Relaxed structures: YSc4AlN6

In YSc4AlN6, one Sc atom in 8 (site 1 of 2) was replaced by In or Pb. All runs used one cell of 24 atoms, in which the atoms and the lattice relaxed.

YSc4AlN6 (Pmmm), relaxed in r2SCAN (VASP):
{"group": "Pmmm", "cell": {"a": 3.176, "b": 4.561, "c": 9.569}, "sites": [["Al", "1h", 0.5, 0.5, 0.5], ["N", "1d", 0.5, 0, 0.5], ["N", "1e", 0, 0.5, 0], ["N", "2r", 0, 0.5, 0.349], ["N", "2s", 0.5, 0, 0.1805], ["Sc", "2q", 0, 0, 0.3428], ["Sc", "2t", 0.5, 0.5, 0.1785], ["Y", "1a", 0, 0, 0]]}

In substituting for Sc (site 1 of 2) in YSc4AlN6 (Pmmm), 1 in 8, relaxed in r2SCAN (VASP):
24
Lattice="-3.1769 4.5743 0 -3.1769 -4.5743 0 3.1769 0 9.613" pbc="T T T"
Y -3.177 0 0
Y 0 0 0
In -1.588 -2.287 1.673
N -4.765 -0.09 1.739
N -1.588 0.09 1.739
Sc -1.588 2.287 1.734
Sc -3.177 0 3.312
Sc 0 0 3.312
N -3.185 -2.287 3.406
N -3.169 2.287 3.406
N -1.588 -4.555 4.809
Al -1.588 -2.287 4.815
N -1.588 -0.019 4.809
Al -1.588 2.287 4.828
N 0.006 -2.287 6.258
Sc -3.177 0 6.324
Sc 0 0 6.324
N -0.006 2.287 6.258
Sc -1.588 -2.287 7.903
N -1.588 0.012 7.879
N 1.588 -0.012 7.879
Sc -1.588 2.287 7.871
N -0.032 -2.287 9.538
N 0.032 2.287 9.538

In substituting for Sc (site 1 of 2) in YSc4AlN6 (Pmmm), 1 in 8, relaxed in PBEsol (VASP):
24
Lattice="-3.1581 4.5457 0 -3.1581 -4.5457 0 3.1581 0 9.5488" pbc="T T T"
Y -3.158 0 0.001
Y 0 0 0.001
In -1.579 -2.273 1.654
N -4.737 -0.102 1.727
N -1.579 0.102 1.727
Sc -1.579 2.273 1.724
Sc -3.158 0 3.288
Sc 0 0 3.288
N -3.166 -2.273 3.378
N -3.15 2.273 3.378
N -1.579 -4.528 4.777
Al -1.579 -2.273 4.786
N -1.579 -0.018 4.777
Al -1.579 2.273 4.8
N 0.005 -2.273 6.225
N -0.005 2.273 6.225
Sc -3.158 0 6.288
Sc 0 0 6.288
N -1.579 0.014 7.827
N 1.579 -0.014 7.827
Sc -1.579 2.273 7.82
Sc -1.579 -2.273 7.853
N -0.036 -2.273 9.463
N 0.036 2.273 9.463

Pb substituting for Sc (site 1 of 2) in YSc4AlN6 (Pmmm), 1 in 8, relaxed in r2SCAN (VASP):
24
Lattice="-3.189 4.6138 0 -3.189 -4.6138 0 3.189 0 9.7181" pbc="T T T"
Pb -1.594 -2.307 1.681
N -4.783 -0.183 1.761
N -1.594 0.183 1.761
Sc -1.594 2.307 1.81
Sc -3.189 0 3.381
Sc 0 0 3.381
N -3.254 -2.307 3.525
N -3.124 2.307 3.525
N -1.594 -4.521 4.868
Al -1.594 -2.307 4.904
N -1.594 -0.093 4.868
Al -1.594 2.307 4.916
N 0.021 -2.307 6.317
N -0.021 2.307 6.317
Sc -3.189 0 6.399
Sc 0 0 6.399
Sc -1.594 2.307 7.941
Sc -1.594 -2.307 7.97
N -1.594 0.013 7.954
N 1.594 -0.013 7.954
N -0.046 -2.307 9.523
N 0.046 2.307 9.523
Y -3.189 0 9.689
Y 0 0 9.689

Pb substituting for Sc (site 1 of 2) in YSc4AlN6 (Pmmm), 1 in 8, relaxed in PBEsol (VASP):
24
Lattice="-3.1692 4.5833 0 -3.1692 -4.5833 0 3.1692 0 9.6501" pbc="T T T"
Pb -1.585 -2.292 1.664
N -4.754 -0.186 1.748
N -1.585 0.186 1.748
Sc -1.585 2.292 1.796
Sc -3.169 0 3.354
Sc 0 0 3.354
N -3.228 -2.292 3.493
N -3.11 2.292 3.493
N -1.585 -4.505 4.834
N -1.585 -0.078 4.834
Al -1.585 -2.292 4.87
Al -1.585 2.292 4.888
N 0.016 -2.292 6.282
N -0.016 2.292 6.282
Sc -3.169 0 6.358
Sc 0 0 6.358
Sc -1.585 -2.292 7.913
N -1.585 0.014 7.899
N 1.585 -0.014 7.899
Sc -1.585 2.292 7.888
N -0.046 -2.292 9.451
N 0.046 2.292 9.451
Y -3.169 0 9.623
Y 0 0 9.623
